SrCaPbTiO6 (I-4)

SrCaPbTiO6 was modelled from Sr2ZrTiO6 (I4/m; itself made from SrTiO3 by substitution) by replacing Zr by Pb, then replacing 50% of the Sr by Ca in an ordered pattern.

The DFT code relaxed the cell in PBEsol, with the DFT code's soft PAW datasets, plane waves to 420 eV, Gaussian smearing of 0.02 eV. That geometry also served for the hybrid HSE06. A copy was also relaxed with the machine-learned potential MACE-MPA-0 and r2SCAN.

Computing times, on virtual CPUs of a shared Intel Xeon (Granite Rapids) server
Method | k-points | One run
PBEsol | 6×6×6 | 27 s on 1 CPU
r2SCAN | 6×6×6 | 58 s on 1 CPU
HSE06 | 4×4×4 | 4.2 min on 1 CPU
MACE-MPA-0 | n/a | under 1 s on 1 CPU
One run is the wall time to compute the 10-atom cell from scratch, at fixed geometry with those k-points, plus any analysis of its bands, orbitals and charges, which differs between methods.

A machine-learned potential finds that this structure, once disturbed, distorts and gains at least 6 meV per atom. Spin-orbit coupling is left out of the properties listed below, though the crystal holds Pb.

The crystal is tetragonal (I-4). Its primitive cell in fractional coordinates:
a, b, c = 5.683, 5.683, 5.683 Å; α, β, γ = 121.08°, 121.08°, 88.14°
O 0.3178 0.8435 0.1365
O 0.1565 0.293 0.4743
O 0.8187 0.6822 0.5257
O 0.707 0.1813 0.8635
O 0.2382 0.2382 0
O 0.7618 0.7618 0
Ti 0 0 0
Ca 0.75 0.25 0.5
Sr 0.25 0.75 0.5
Pb 0.5 0.5 0

Ca has 8 O at 2.42 to 2.80 Å.

Band gap (eV): PBEsol gives 1.82, HSE06 gives 3.21, r2SCAN gives 2.29
Formation energy (eV/atom): PBEsol gives −2.465, MACE-MPA-0 gives −2.535, r2SCAN gives −2.633
Volume per atom (Å³): PBEsol gives 12.76, MACE-MPA-0 gives 13.33, r2SCAN gives 12.86
Harmonic-mean electron mass (m_e): PBEsol gives 0.415, r2SCAN gives 0.419
Highest TO phonon at Γ (cm⁻¹): PBEsol gives 738, MACE-MPA-0 gives 714

In PBEsol the gap is direct.

At 0 K, PBEsol finds it unstable, with imaginary vibration at the zone centre (down to 137i cm⁻¹).